Relaxed structures: Zr2TaSe6

Sheets with different numbers of (0001) layers were taken from layered Zr2TaSe6, stacked as in the bulk. Each sheet stands free in vacuum, and its atoms and in-plane lattice relaxed.

Zr2TaSe6 (R-3), relaxed in rVV10 (our DFT code):
{"group": "R-3", "cell": {"a": 6.434, "c": 18.657}, "sites": [["Se", "18f", 0.0001, 0.3237, 0.5874], ["Ta", "3b", 0, 0, 0.5], ["Zr", "6c", 0, 0, 0.1667]]}

Zr2TaSe6 (R-3), relaxed in vdW-DF2 (VASP):
{"group": "R-3", "cell": {"a": 6.615, "c": 19.428}, "sites": [["Se", "18f", 0.0002, 0.6765, 0.5834], ["Ta", "3b", 0, 0, 0.5], ["Zr", "6c", 0, 0, 0.1667]]}

Zr2TaSe6 (R-3), relaxed in r2SCAN+rVV10+SOC (our DFT code):
{"group": "R-3", "cell": {"a": 6.369, "c": 18.635}, "sites": [["Se", "18f", 0.0001, 0.3229, 0.5858], ["Ta", "3b", 0, 0, 0.5], ["Zr", "6c", 0, 0, 0.1667]]}

A sheet of Zr2TaSe6 (R-3), 1 layer, relaxed in r2SCAN+D3(BJ) (our DFT code):
9
Lattice="6.3772 0 0 -3.1886 5.5228 0 0 0 16.2604" pbc="T T F"
Se -1.03 1.899 6.532
Se 2.059 3.682 6.532
Se -1.03 5.465 6.532
Zr 0 0 8.13
Zr 3.189 1.841 8.13
Ta 0 3.682 8.13
Se 1.03 1.899 9.728
Se -2.059 3.682 9.728
Se 1.03 5.465 9.728

A sheet of Zr2TaSe6 (R-3), 1 layer, relaxed in rVV10 (our DFT code):
9
Lattice="6.4375 0 0 -3.2187 5.575 0 0 0 16.2604" pbc="T T F"
Se -1.042 1.912 6.502
Se 2.084 3.717 6.502
Se -1.042 5.521 6.502
Zr 0 0 8.13
Zr 3.219 1.858 8.13
Ta 0 3.717 8.13
Se 1.042 1.912 9.758
Se -2.084 3.717 9.758
Se 1.042 5.521 9.758

A sheet of Zr2TaSe6 (R-3), 1 layer, relaxed in vdW-DF2 (VASP):
9
Lattice="6.6095 0 0 -3.3048 5.724 0 0 0 16.2604" pbc="T T F"
Se -1.069 1.964 6.51
Se 2.139 3.816 6.51
Se -1.069 5.668 6.51
Zr 0 0 8.13
Zr 3.305 1.908 8.13
Ta 0 3.816 8.13
Se 1.069 1.964 9.75
Se -2.139 3.816 9.75
Se 1.069 5.668 9.75

A sheet of Zr2TaSe6 (R-3), 1 layer, relaxed in r2SCAN+rVV10+SOC (our DFT code):
9
Lattice="6.3751 0 0 -3.1875 5.521 0 0 0 16.2604" pbc="T T F"
Se -1.029 1.898 6.532
Se 2.058 3.681 6.532
Se -1.029 5.463 6.532
Zr 0 0 8.13
Zr 3.188 1.84 8.13
Ta 0 3.681 8.13
Se 1.029 1.898 9.728
Se -2.058 3.681 9.728
Se 1.029 5.463 9.728

A sheet of Zr2TaSe6 (R-3), 2 layers, relaxed in r2SCAN+D3(BJ) (our DFT code):
18
Lattice="6.3697 0 0 -3.1849 5.5164 0 0 0 22.4792" pbc="T T F"
Se -1.026 1.899 6.536
Se 2.053 3.678 6.536
Se -1.027 5.455 6.536
Zr 0 0 8.128
Zr 3.185 1.839 8.127
Ta 0 3.678 8.153
Se 1.03 1.894 9.733
Se -2.06 3.677 9.733
Se 1.03 5.462 9.733
Se 2.06 0 12.746
Se -1.031 1.784 12.746
Se 2.155 3.732 12.746
Ta 0 0 14.326
Zr 3.185 1.839 14.352
Zr 0 3.678 14.351
Se 4.317 0 15.943
Se 1.026 1.778 15.943
Se -2.158 3.739 15.943

A sheet of Zr2TaSe6 (R-3), 2 layers, relaxed in rVV10 (our DFT code):
18
Lattice="6.4349 0 0 -3.2175 5.5728 0 0 0 22.4792" pbc="T T F"
Se -1.038 1.916 6.496
Se 2.077 3.716 6.496
Se -1.039 5.514 6.496
Zr 0 0 8.115
Zr 3.217 1.858 8.113
Ta 0 3.715 8.152
Se 1.045 1.907 9.755
Se -2.088 3.715 9.755
Se 1.044 5.524 9.755
Se 2.088 0 12.724
Se -1.045 1.808 12.724
Se 2.174 3.764 12.724
Ta 0 0 14.328
Zr 3.217 1.858 14.366
Zr 0 3.715 14.365
Se 4.358 0 15.983
Se 1.038 1.799 15.983
Se -2.179 3.774 15.983

A sheet of Zr2TaSe6 (R-3), 2 layers, relaxed in vdW-DF2 (VASP):
18
Lattice="6.6137 0 0 -3.3068 5.7276 0 0 0 22.4792" pbc="T T F"
Se -1.067 1.97 6.377
Se 2.134 3.819 6.377
Se -1.067 5.666 6.377
Zr 0 0 7.982
Zr 3.307 1.909 7.98
Ta 0 3.818 8.03
Se 1.074 1.96 9.616
Se -2.147 3.818 9.616
Se 1.073 5.678 9.616
Se 2.147 0.001 12.863
Se 5.54 1.859 12.863
Se 2.234 3.868 12.863
Ta 0 0 14.449
Zr 3.307 1.909 14.499
Zr 0 3.818 14.497
Se 4.48 0 16.103
Se 1.067 1.848 16.103
Se -2.24 3.88 16.103

A sheet of Zr2TaSe6 (R-3), 2 layers, relaxed in r2SCAN+rVV10+SOC (our DFT code):
18
Lattice="6.3718 0 0 -3.1859 5.5181 0 0 0 22.4792" pbc="T T F"
Se -1.026 1.9 6.529
Se 2.053 3.679 6.529
Se -1.027 5.457 6.529
Zr 0 0 8.122
Zr 3.186 1.839 8.12
Ta 0 3.679 8.146
Se 1.031 1.894 9.727
Se -2.061 3.678 9.727
Se 1.03 5.464 9.727
Se 2.061 0.001 12.752
Se 5.341 1.784 12.752
Se 2.156 3.733 12.752
Ta 0 0 14.333
Zr 3.186 1.839 14.359
Zr 0 3.679 14.358
Se 4.319 0 15.95
Se 1.026 1.778 15.95
Se -2.159 3.74 15.95
